Relaxed structures: Ga2NAs

Biaxial strain was applied to Ga2NAs in the (0001) plane. Positive strain is tensile. Indices refer to the conventional cell of the ordered crystal (P3m1). The atoms and the rest of the lattice relaxed, so that the only stress is the imposed one.

Ga2NAs (P3m1), relaxed in LDA (VASP):
{"group": "P3m1", "cell": {"a": 3.538, "c": 5.974}, "sites": [["As", "1c", "2/3", "1/3", 0.3664], ["Ga", "1a", 0, 0, 0.5507], ["Ga", "1c", "2/3", "1/3", 0.9584], ["N", "1a", 0, 0, 0.8745]]}

Ga2NAs (P3m1), relaxed in rMS-RPBEl (VASP):
{"group": "P3m1", "cell": {"a": 3.612, "c": 6.069}, "sites": [["As", "1c", "2/3", "1/3", 0.3684], ["Ga", "1a", 0, 0, 0.5515], ["Ga", "1c", "2/3", "1/3", 0.9572], ["N", "1a", 0, 0, 0.8729]]}

Ga2NAs (P3m1), relaxed in HSE06 (our DFT code):
{"group": "P3m1", "cell": {"a": 3.586, "c": 6.005}, "sites": [["As", "1c", "2/3", "1/3", 0.3682], ["Ga", "1a", 0, 0, 0.5486], ["Ga", "1c", "2/3", "1/3", 0.9597], ["N", "1a", 0, 0, 0.8734]]}

Ga2NAs (P3m1), relaxed in HISS (our DFT code):
{"group": "P3m1", "cell": {"a": 3.561, "c": 5.947}, "sites": [["As", "1c", "2/3", "1/3", 0.3688], ["Ga", "1a", 0, 0, 0.5468], ["Ga", "1c", "2/3", "1/3", 0.9616], ["N", "1a", 0, 0, 0.8728]]}

Ga2NAs (P3m1), -1% biaxial strain in the (0001) plane, relaxed in r2SCAN (our DFT code):
{"group": "P3m1", "cell": {"a": 3.548, "c": 6.029}, "sites": [["As", "1c", "2/3", "1/3", 0.367], ["Ga", "1a", 0, 0, 0.5496], ["Ga", "1c", "2/3", "1/3", 0.9602], ["N", "1a", 0, 0, 0.8732]]}

Ga2NAs (P3m1), -1% biaxial strain in the (0001) plane, relaxed in PBEsol (our DFT code):
{"group": "P3m1", "cell": {"a": 3.533, "c": 6.051}, "sites": [["As", "1c", "2/3", "1/3", 0.3652], ["Ga", "1a", 0, 0, 0.5521], ["Ga", "1c", "2/3", "1/3", 0.9585], ["N", "1a", 0, 0, 0.8742]]}

Ga2NAs (P3m1), -1% biaxial strain in the (0001) plane, relaxed in LDA (VASP):
{"group": "P3m1", "cell": {"a": 3.503, "c": 6.004}, "sites": [["As", "1c", "2/3", "1/3", 0.3649], ["Ga", "1a", 0, 0, 0.5521], ["Ga", "1c", "2/3", "1/3", 0.9588], ["N", "1a", 0, 0, 0.8742]]}

Ga2NAs (P3m1), -1% biaxial strain in the (0001) plane, relaxed in SCAN (VASP):
{"group": "P3m1", "cell": {"a": 3.539, "c": 6.044}, "sites": [["As", "1c", "2/3", "1/3", 0.3665], ["Ga", "1a", 0, 0, 0.5503], ["Ga", "1c", "2/3", "1/3", 0.9597], ["N", "1a", 0, 0, 0.8734]]}

Ga2NAs (P3m1), -1% biaxial strain in the (0001) plane, relaxed in rMS-RPBEl (VASP):
{"group": "P3m1", "cell": {"a": 3.576, "c": 6.095}, "sites": [["As", "1c", "2/3", "1/3", 0.3669], ["Ga", "1a", 0, 0, 0.5519], ["Ga", "1c", "2/3", "1/3", 0.959], ["N", "1a", 0, 0, 0.8721]]}

Ga2NAs (P3m1), -1% biaxial strain in the (0001) plane, relaxed in HSE06 (our DFT code):
{"group": "P3m1", "cell": {"a": 3.55, "c": 6.034}, "sites": [["As", "1c", "2/3", "1/3", 0.3668], ["Ga", "1a", 0, 0, 0.55], ["Ga", "1c", "2/3", "1/3", 0.96], ["N", "1a", 0, 0, 0.8732]]}

Ga2NAs (P3m1), -1% biaxial strain in the (0001) plane, relaxed in HISS (our DFT code):
{"group": "P3m1", "cell": {"a": 3.526, "c": 5.973}, "sites": [["As", "1c", "2/3", "1/3", 0.3674], ["Ga", "1a", 0, 0, 0.5481], ["Ga", "1c", "2/3", "1/3", 0.9619], ["N", "1a", 0, 0, 0.8726]]}

Ga2NAs (P3m1), -0.5% biaxial strain in the (0001) plane, relaxed in r2SCAN (our DFT code):
{"group": "P3m1", "cell": {"a": 3.566, "c": 6.014}, "sites": [["As", "1c", "2/3", "1/3", 0.3677], ["Ga", "1a", 0, 0, 0.549], ["Ga", "1c", "2/3", "1/3", 0.9601], ["N", "1a", 0, 0, 0.8733]]}

Ga2NAs (P3m1), -0.5% biaxial strain in the (0001) plane, relaxed in PBEsol (our DFT code):
{"group": "P3m1", "cell": {"a": 3.551, "c": 6.035}, "sites": [["As", "1c", "2/3", "1/3", 0.366], ["Ga", "1a", 0, 0, 0.5514], ["Ga", "1c", "2/3", "1/3", 0.9583], ["N", "1a", 0, 0, 0.8744]]}

Ga2NAs (P3m1), -0.5% biaxial strain in the (0001) plane, relaxed in LDA (VASP):
{"group": "P3m1", "cell": {"a": 3.52, "c": 5.989}, "sites": [["As", "1c", "2/3", "1/3", 0.3656], ["Ga", "1a", 0, 0, 0.5514], ["Ga", "1c", "2/3", "1/3", 0.9586], ["N", "1a", 0, 0, 0.8743]]}

Ga2NAs (P3m1), -0.5% biaxial strain in the (0001) plane, relaxed in SCAN (VASP):
{"group": "P3m1", "cell": {"a": 3.557, "c": 6.031}, "sites": [["As", "1c", "2/3", "1/3", 0.3671], ["Ga", "1a", 0, 0, 0.5499], ["Ga", "1c", "2/3", "1/3", 0.9597], ["N", "1a", 0, 0, 0.8734]]}

Ga2NAs (P3m1), -0.5% biaxial strain in the (0001) plane, relaxed in rMS-RPBEl (VASP):
{"group": "P3m1", "cell": {"a": 3.594, "c": 6.082}, "sites": [["As", "1c", "2/3", "1/3", 0.3677], ["Ga", "1a", 0, 0, 0.5516], ["Ga", "1c", "2/3", "1/3", 0.9584], ["N", "1a", 0, 0, 0.8723]]}

Ga2NAs (P3m1), -0.5% biaxial strain in the (0001) plane, relaxed in HSE06 (our DFT code):
{"group": "P3m1", "cell": {"a": 3.568, "c": 6.019}, "sites": [["As", "1c", "2/3", "1/3", 0.3675], ["Ga", "1a", 0, 0, 0.5493], ["Ga", "1c", "2/3", "1/3", 0.9599], ["N", "1a", 0, 0, 0.8733]]}

Ga2NAs (P3m1), -0.5% biaxial strain in the (0001) plane, relaxed in HISS (our DFT code):
{"group": "P3m1", "cell": {"a": 3.544, "c": 5.959}, "sites": [["As", "1c", "2/3", "1/3", 0.3681], ["Ga", "1a", 0, 0, 0.5474], ["Ga", "1c", "2/3", "1/3", 0.9617], ["N", "1a", 0, 0, 0.8727]]}

Ga2NAs (P3m1), +0.5% biaxial strain in the (0001) plane, relaxed in r2SCAN (our DFT code):
{"group": "P3m1", "cell": {"a": 3.602, "c": 5.986}, "sites": [["As", "1c", "2/3", "1/3", 0.3692], ["Ga", "1a", 0, 0, 0.5476], ["Ga", "1c", "2/3", "1/3", 0.9598], ["N", "1a", 0, 0, 0.8734]]}

Ga2NAs (P3m1), +0.5% biaxial strain in the (0001) plane, relaxed in PBEsol (our DFT code):
{"group": "P3m1", "cell": {"a": 3.587, "c": 6.005}, "sites": [["As", "1c", "2/3", "1/3", 0.3675], ["Ga", "1a", 0, 0, 0.55], ["Ga", "1c", "2/3", "1/3", 0.9578], ["N", "1a", 0, 0, 0.8746]]}

Ga2NAs (P3m1), +0.5% biaxial strain in the (0001) plane, relaxed in LDA (VASP):
{"group": "P3m1", "cell": {"a": 3.556, "c": 5.959}, "sites": [["As", "1c", "2/3", "1/3", 0.3672], ["Ga", "1a", 0, 0, 0.55], ["Ga", "1c", "2/3", "1/3", 0.9582], ["N", "1a", 0, 0, 0.8746]]}

Ga2NAs (P3m1), +0.5% biaxial strain in the (0001) plane, relaxed in SCAN (VASP):
{"group": "P3m1", "cell": {"a": 3.593, "c": 6.002}, "sites": [["As", "1c", "2/3", "1/3", 0.3684], ["Ga", "1a", 0, 0, 0.5483], ["Ga", "1c", "2/3", "1/3", 0.9598], ["N", "1a", 0, 0, 0.8735]]}

Ga2NAs (P3m1), +0.5% biaxial strain in the (0001) plane, relaxed in rMS-RPBEl (VASP):
{"group": "P3m1", "cell": {"a": 3.63, "c": 6.052}, "sites": [["As", "1c", "2/3", "1/3", 0.3692], ["Ga", "1a", 0, 0, 0.5513], ["Ga", "1c", "2/3", "1/3", 0.9562], ["N", "1a", 0, 0, 0.8734]]}

Ga2NAs (P3m1), +0.5% biaxial strain in the (0001) plane, relaxed in HSE06 (our DFT code):
{"group": "P3m1", "cell": {"a": 3.604, "c": 5.992}, "sites": [["As", "1c", "2/3", "1/3", 0.3689], ["Ga", "1a", 0, 0, 0.548], ["Ga", "1c", "2/3", "1/3", 0.9596], ["N", "1a", 0, 0, 0.8735]]}

Ga2NAs (P3m1), +0.5% biaxial strain in the (0001) plane, relaxed in HISS (our DFT code):
{"group": "P3m1", "cell": {"a": 3.579, "c": 5.934}, "sites": [["As", "1c", "2/3", "1/3", 0.3695], ["Ga", "1a", 0, 0, 0.5462], ["Ga", "1c", "2/3", "1/3", 0.9614], ["N", "1a", 0, 0, 0.8728]]}

Ga2NAs (P3m1), +1% biaxial strain in the (0001) plane, relaxed in r2SCAN (our DFT code):
{"group": "P3m1", "cell": {"a": 3.62, "c": 5.973}, "sites": [["As", "1c", "2/3", "1/3", 0.3699], ["Ga", "1a", 0, 0, 0.5469], ["Ga", "1c", "2/3", "1/3", 0.9597], ["N", "1a", 0, 0, 0.8735]]}

Ga2NAs (P3m1), +1% biaxial strain in the (0001) plane, relaxed in PBEsol (our DFT code):
{"group": "P3m1", "cell": {"a": 3.605, "c": 5.991}, "sites": [["As", "1c", "2/3", "1/3", 0.3682], ["Ga", "1a", 0, 0, 0.5494], ["Ga", "1c", "2/3", "1/3", 0.9577], ["N", "1a", 0, 0, 0.8747]]}

Ga2NAs (P3m1), +1% biaxial strain in the (0001) plane, relaxed in LDA (VASP):
{"group": "P3m1", "cell": {"a": 3.573, "c": 5.945}, "sites": [["As", "1c", "2/3", "1/3", 0.3679], ["Ga", "1a", 0, 0, 0.5494], ["Ga", "1c", "2/3", "1/3", 0.958], ["N", "1a", 0, 0, 0.8747]]}

Ga2NAs (P3m1), +1% biaxial strain in the (0001) plane, relaxed in SCAN (VASP):
{"group": "P3m1", "cell": {"a": 3.611, "c": 5.982}, "sites": [["As", "1c", "2/3", "1/3", 0.3695], ["Ga", "1a", 0, 0, 0.5466], ["Ga", "1c", "2/3", "1/3", 0.9601], ["N", "1a", 0, 0, 0.8737]]}

Ga2NAs (P3m1), +1% biaxial strain in the (0001) plane, relaxed in rMS-RPBEl (VASP):
{"group": "P3m1", "cell": {"a": 3.648, "c": 6.036}, "sites": [["As", "1c", "2/3", "1/3", 0.37], ["Ga", "1a", 0, 0, 0.5506], ["Ga", "1c", "2/3", "1/3", 0.9557], ["N", "1a", 0, 0, 0.8737]]}

Ga2NAs (P3m1), +1% biaxial strain in the (0001) plane, relaxed in HSE06 (our DFT code):
{"group": "P3m1", "cell": {"a": 3.621, "c": 5.979}, "sites": [["As", "1c", "2/3", "1/3", 0.3696], ["Ga", "1a", 0, 0, 0.5474], ["Ga", "1c", "2/3", "1/3", 0.9594], ["N", "1a", 0, 0, 0.8736]]}

Ga2NAs (P3m1), +1% biaxial strain in the (0001) plane, relaxed in HISS (our DFT code):
{"group": "P3m1", "cell": {"a": 3.597, "c": 5.923}, "sites": [["As", "1c", "2/3", "1/3", 0.3702], ["Ga", "1a", 0, 0, 0.5456], ["Ga", "1c", "2/3", "1/3", 0.9613], ["N", "1a", 0, 0, 0.8729]]}

Ga2NAs (P3m1), +1% biaxial strain in the (0001) plane, other dimensions held, relaxed in r2SCAN (our DFT code):
{"group": "P3m1", "cell": {"a": 3.62, "c": 6.001}, "sites": [["As", "1c", "2/3", "1/3", 0.3698], ["Ga", "1a", 0, 0, 0.5473], ["Ga", "1c", "2/3", "1/3", 0.9599], ["N", "1a", 0, 0, 0.873]]}

Ga2NAs (P3m1), +1% biaxial strain in the (0001) plane, other dimensions held, relaxed in PBEsol (our DFT code):
{"group": "P3m1", "cell": {"a": 3.605, "c": 6.02}, "sites": [["As", "1c", "2/3", "1/3", 0.3682], ["Ga", "1a", 0, 0, 0.5498], ["Ga", "1c", "2/3", "1/3", 0.9579], ["N", "1a", 0, 0, 0.8742]]}

Ga2NAs (P3m1), +1% biaxial strain in the (0001) plane, other dimensions held, relaxed in LDA (VASP):
{"group": "P3m1", "cell": {"a": 3.573, "c": 5.974}, "sites": [["As", "1c", "2/3", "1/3", 0.3679], ["Ga", "1a", 0, 0, 0.5498], ["Ga", "1c", "2/3", "1/3", 0.9582], ["N", "1a", 0, 0, 0.8741]]}

Ga2NAs (P3m1), +1% biaxial strain in the (0001) plane, other dimensions held, relaxed in SCAN (VASP):
{"group": "P3m1", "cell": {"a": 3.611, "c": 6.021}, "sites": [["As", "1c", "2/3", "1/3", 0.3692], ["Ga", "1a", 0, 0, 0.5477], ["Ga", "1c", "2/3", "1/3", 0.9602], ["N", "1a", 0, 0, 0.873]]}

Ga2NAs (P3m1), +1% biaxial strain in the (0001) plane, other dimensions held, relaxed in rMS-RPBEl (VASP):
{"group": "P3m1", "cell": {"a": 3.648, "c": 6.072}, "sites": [["As", "1c", "2/3", "1/3", 0.3701], ["Ga", "1a", 0, 0, 0.5507], ["Ga", "1c", "2/3", "1/3", 0.9566], ["N", "1a", 0, 0, 0.8727]]}

Ga2NAs (P3m1), +1% biaxial strain in the (0001) plane, other dimensions held, relaxed in HSE06 (our DFT code):
{"group": "P3m1", "cell": {"a": 3.621, "c": 6.005}, "sites": [["As", "1c", "2/3", "1/3", 0.3696], ["Ga", "1a", 0, 0, 0.5477], ["Ga", "1c", "2/3", "1/3", 0.9597], ["N", "1a", 0, 0, 0.8731]]}

Ga2NAs (P3m1), +1% biaxial strain in the (0001) plane, other dimensions held, relaxed in HISS (our DFT code):
{"group": "P3m1", "cell": {"a": 3.597, "c": 5.947}, "sites": [["As", "1c", "2/3", "1/3", 0.3702], ["Ga", "1a", 0, 0, 0.5459], ["Ga", "1c", "2/3", "1/3", 0.9615], ["N", "1a", 0, 0, 0.8724]]}
